Relaxed structures: Bi2O2S

One point defect at a time was put into Bi2O2S: S vacancy; Bi vacancy; S-on-Bi antisite. The perfect cell has 25 atoms. Its lattice was held, and the atoms relaxed.

A neutral S vacancy in Bi2O2S (I4/mmm), 25-atom cell, relaxed in PBEsol (VASP):
{"group": "I4/m", "cell": {"a": 8.539, "c": 11.912}, "sites": [["Bi", "4e", 0, 0, 0.3582], ["Bi", "16i", 0.1027, 0.6977, 0.1424], ["O", "4d", 0, 0.5, 0.25], ["O", "16i", 0.0992, 0.2, 0.2489], ["S", "8h", 0.093, 0.6999, 0.5]]}

A neutral Bi vacancy in Bi2O2S (I4/mmm), 25-atom cell, spin-polarized, relaxed in PBEsol (VASP):
{"group": "I4", "cell": {"a": 8.539, "c": 11.912}, "sites": [["Bi", "2a", 0, 0, 0.5613], ["Bi", "8c", 0.0921, 0.7064, 0.0532], ["Bi", "8c", 0.1115, 0.6992, 0.3456], ["O", "4b", 0, 0.5, 0.4449], ["O", "8c", 0.0906, 0.2019, 0.4507], ["O", "8c", 0.1076, 0.2088, 0.9557], ["S", "2a", 0, 0, 0.1879], ["S", "8c", 0.1016, 0.6888, 0.6995]]}

A neutral S-on-Bi antisite in Bi2O2S (I4/mmm), 25-atom cell, relaxed in PBEsol (VASP):
25
Lattice="1.9094 -5.7281 5.9559 5.7281 1.9094 -5.9559 5.7281 1.9094 5.9559" pbc="T T T"
S 5.765 1.789 -5.785
O 7.561 1.828 -2.965
O 5.656 -0.009 -2.677
S 3.707 -0.078 0.152
S 7.65 0.034 0.25
Bi 5.879 -1.905 1.467
Bi 9.316 2.101 1.545
Bi 1.962 -1.823 1.561
Bi 9.646 -2.039 1.695
Bi 5.654 1.763 1.708
O 3.76 -1.976 2.93
O 5.781 -3.769 3.007
O 7.765 -1.849 3
O 5.765 -0.11 2.996
O 10.098 -0.019 3.001
O 7.576 1.98 3.025
S 11.412 0.419 3.742
Bi 3.822 -0.104 4.194
Bi 3.96 -3.708 4.313
Bi 7.641 -3.637 4.348
Bi 7.595 0.033 4.251
S 5.733 -1.987 5.758
S 9.539 -1.97 6.133
O 5.73 -4.115 8.878
O 6.998 -1.901 8.951
